Relaxed structures: Ca2LaGa6

One point defect at a time was put into Ca2LaGa6: Ca vacancy; Ga vacancy. The perfect cell has 54 atoms. Its lattice was held, and the atoms relaxed.

Ca2LaGa6 (P-31m), relaxed in PBEsol:
{"group": "P-31m", "cell": {"a": 7.352, "c": 4.337}, "sites": [["Ca", "2c", "1/3", "2/3", 0], ["Ga", "6k", 0, 0.334, 0.5033], ["La", "1a", 0, 0, 0]]}

Ca2LaGa6 (P-31m), relaxed in r2SCAN:
{"group": "P-31m", "cell": {"a": 7.357, "c": 4.476}, "sites": [["Ca", "2c", "1/3", "2/3", 0], ["Ga", "6k", 0, 0.3339, 0.501], ["La", "1a", 0, 0, 0]]}

A neutral Ca vacancy in Ca2LaGa6 (P-31m), 54-atom cell, relaxed in PBEsol:
{"group": "R3", "cell": {"a": 12.734, "c": 26.024}, "sites": [["Ca", "3a", 0, 0, 0.1658], ["Ca", "3a", 0, 0, 0.333], ["Ca", "3a", 0, 0, 0.5015], ["Ca", "3a", 0, 0, 0.8317], ["Ca", "3a", 0, 0, 0.9994], ["Ca", "9b", 0.0006, 0.3336, 0.833], ["Ca", "9b", 0.004, 0.3357, 0.9997], ["Ga", "9b", 0.1079, 0.2181, 0.5931], ["Ga", "9b", 0.108, 0.2177, 0.7393], ["Ga", "9b", 0.1102, 0.221, 0.0785], ["Ga", "9b", 0.1102, 0.2209, 0.9209], ["Ga", "9b", 0.1105, 0.2218, 0.4126], ["Ga", "9b", 0.1108, 0.2219, 0.2526], ["Ga", "9b", 0.2208, 0.4423, 0.7539], ["Ga", "9b", 0.2208, 0.4426, 0.5779], ["Ga", "9b", 0.2213, 0.4441, 0.4217], ["Ga", "9b", 0.2216, 0.4442, 0.9117], ["Ga", "9b", 0.2218, 0.4443, 0.2447], ["Ga", "9b", 0.2218, 0.1106, 0.4221], ["La", "9b", 0.0004, 0.6676, 0.8329], ["La", "9b", 0.0035, 0.6677, 0.9996]]}

A neutral Ga vacancy in Ca2LaGa6 (P-31m), 54-atom cell, relaxed in PBEsol:
53
Lattice="-3.6761 -6.3672 8.6746 7.3522 0 8.6746 -3.6761 6.3672 8.6746" pbc="T T T"
La 0.031 0 0.034
La 0.035 0 4.294
Ga -2.439 -4.238 6.517
Ga -1.221 -2.114 6.496
Ga 1.237 -2.123 6.457
Ga -2.453 0 6.483
Ga 2.458 0 6.527
Ga 4.899 0 6.504
Ga -1.221 2.114 6.496
Ga 1.237 2.123 6.457
Ga -2.439 4.238 6.517
Ca 0.002 -4.235 8.681
La 0 0 8.677
Ca 0.002 4.235 8.681
Ga -2.405 -4.315 10.844
Ga -1.243 -2.151 10.839
Ga 1.221 -2.122 10.829
Ga -2.46 0 10.835
Ga 2.462 0 10.84
Ga 1.221 2.122 10.829
Ga -1.243 2.151 10.839
Ga -2.405 4.315 10.844
Ga 4.897 0 10.85
Ca 0.005 -4.242 12.998
Ca -3.68 -2.125 13.014
Ca 3.679 -2.127 13.011
La -0.004 0 13.002
Ca -3.68 2.125 13.014
Ca 3.679 2.127 13.011
Ca 0.005 4.242 12.998
Ga -2.453 0 15.137
Ga 2.454 -4.245 15.228
Ga -1.223 -2.128 15.201
Ga 1.23 -2.128 15.159
Ga -4.898 0 15.215
Ga 2.449 0 15.196
Ga -1.223 2.128 15.201
Ga 1.23 2.128 15.159
Ga 2.454 4.245 15.228
Ca 3.673 -2.118 17.348
Ca 3.673 2.118 17.348
Ca 0.005 -4.242 17.357
La -0.019 0 17.352
Ca 0.005 4.242 17.357
Ga 2.464 -4.239 19.517
Ga -1.259 -2.104 19.511
Ga 1.215 -2.122 19.536
Ga -2.549 0 19.526
Ga 2.442 0 19.53
Ga -1.259 2.104 19.511
Ga 1.215 2.122 19.536
Ga 2.464 4.239 19.517
La -0.019 0 21.695

A neutral Ga vacancy in Ca2LaGa6 (P-31m), 54-atom cell, relaxed in r2SCAN:
53
Lattice="-3.6787 -6.3717 8.9522 7.3574 0 8.9522 -3.6787 6.3717 8.9522" pbc="T T T"
La 0.035 0 0.043
La 0.039 0 4.423
Ga -2.439 -4.241 6.722
Ga -1.22 -2.116 6.702
Ga 1.24 -2.125 6.68
Ga -2.454 0 6.705
Ga 2.463 0 6.71
Ga 4.905 0 6.71
Ga -1.22 2.116 6.702
Ga 1.24 2.125 6.68
Ga -2.439 4.241 6.722
Ca 0.002 -4.236 8.969
Ca 3.686 -2.122 8.959
La 0.008 0 8.953
Ca 3.686 2.122 8.959
Ca 0.002 4.236 8.969
Ga -2.434 -4.276 11.19
Ga -1.239 -2.144 11.193
Ga 1.224 -2.118 11.173
Ga -2.47 0 11.172
Ga 2.465 0 11.198
Ga 4.899 0 11.196
Ga -1.239 2.144 11.193
Ga 1.224 2.118 11.173
Ga -2.434 4.276 11.19
Ca 0.007 -4.241 13.405
Ca -3.685 -2.128 13.431
Ca 3.685 -2.126 13.429
La -0.004 0 13.421
Ca -3.685 2.128 13.431
Ca 3.685 2.126 13.429
Ca 0.007 4.241 13.405
Ga 2.457 -4.248 15.7
Ga -1.225 -2.13 15.668
Ga 1.231 -2.13 15.666
Ga -4.902 0 15.691
Ga -2.457 0 15.656
Ga 2.453 0 15.673
Ga -1.225 2.13 15.668
Ga 1.231 2.13 15.666
Ga 2.457 4.248 15.7
Ca 3.675 -2.124 17.901
La -0.024 0 17.909
Ca 3.675 2.124 17.901
Ga 2.455 -4.244 20.145
Ga 1.215 -2.12 20.144
Ga -2.518 0 20.135
Ga 1.215 2.12 20.144
Ga 2.455 4.244 20.145
Ga -1.259 -2.114 20.154
Ga 2.444 0 20.156
Ga -1.259 2.114 20.154
La -0.017 0 22.388
